Crystal record: Sc2MnMoO6 (R3)

This crystal was modelled from Sc2MnTiO6 (R3) by replacing Ti by Mo.

How was it computed?
The geometry is from r2SCAN (VASP, 520 eV cutoff) under symmetry constraints. Single-point runs followed with the hybrid HSE06 (VASP). Values from the machine-learned potential PET-OMat-S follow a separate relaxation.

Computing times, on virtual CPUs of a shared AMD EPYC server
Method | k-points | One run
r2SCAN (VASP) | 7×7×7 | not given
r2SCAN (GPAW) | 7×7×7 | 12 min on 8 CPUs
r2SCAN+rVV10 (VASP) | 7×7×7 | not given
HSE06 (VASP) | 4×4×4 | not given
PET-OMat-S | n/a | under 1 s on 1 CPU
PBEsol+DMFT (w2dynamics) | 8×8×8 | not given
One run is the wall time to compute the 10-atom cell from scratch, at fixed geometry with those k-points, plus any analysis of its bands, orbitals and charges, which differs between methods. DMFT's k-points and times are for primitive cells, which can have fewer atoms, and one run covers its bands and all the iterations of its loop.

r2SCAN tends to overstate a metal's moments. The formation energy's elemental references include antiferromagnetic fcc Mn. The density of states is a broadened average over interpolated bands, and can be 20% or more from the value at the Fermi level itself. The spins were started parallel, and another order may lie lower. A review of the runs doubts the band gap and spin moment per atom from HSE06 (VASP), as the run may have ended in a false, metastable or unconverged electronic or spin state.

What does the calculation predict?
Property | Method and value
Formation energy (eV/atom) | r2SCAN gives −2.897
Spin moment per atom (μB) | r2SCAN gives 0.70, HSE06 gives 0.50
Volume per atom (Å³) | r2SCAN gives 11.58, PET-OMat-S gives 12.08
Bulk modulus (GPa) | PET-OMat-S gives 159
Density of states at E_F (states/eV per atom) | r2SCAN gives 0.37

It has no band gap in r2SCAN. Local-orbital LDA in the program SIESTA disagrees on the density of states at E_F, giving 0.76 states/eV per atom. Dynamical mean-field theory (PBEsol+DMFT in w2dynamics; U = 6.8 eV and J = 0.76 eV on Mn d; U = 3.7 eV and J = 0.53 eV on Mo d; a static U of 8 eV on O p) describes the paramagnet at 600 K. Such results depend on U and J, and a gap is typically 0.6 eV off. The paramagnet is an insulator, whose states are 72% Mo and Mn d just below the gap and 76% just above. It has a gap of about 0.3 eV and unscreened d moments of up to 4.8 μB.

What is known of its stability?
At 0 K, PET-OMat-S finds no imaginary vibration in a supercell of 80 atoms.

Where are the atoms?
data_Sc2MnMoO6
_symmetry_space_group_name_H-M 'R3'
_symmetry_Int_Tables_number 146
_cell_length_a 5.306
_cell_length_b 5.306
_cell_length_c 14.245
_cell_angle_alpha 90
_cell_angle_beta 90
_cell_angle_gamma 120
loop_
_atom_site_label
_atom_site_fract_x
_atom_site_fract_y
_atom_site_fract_z
O1 0.0103 0.3125 0.1131
O2 0.3328 0.3706 0.2767
Sc1 0 0 0.2154
Sc2 0 0 0.7188
Mo1 0 0 0.5131
Mn1 0 0 0.0047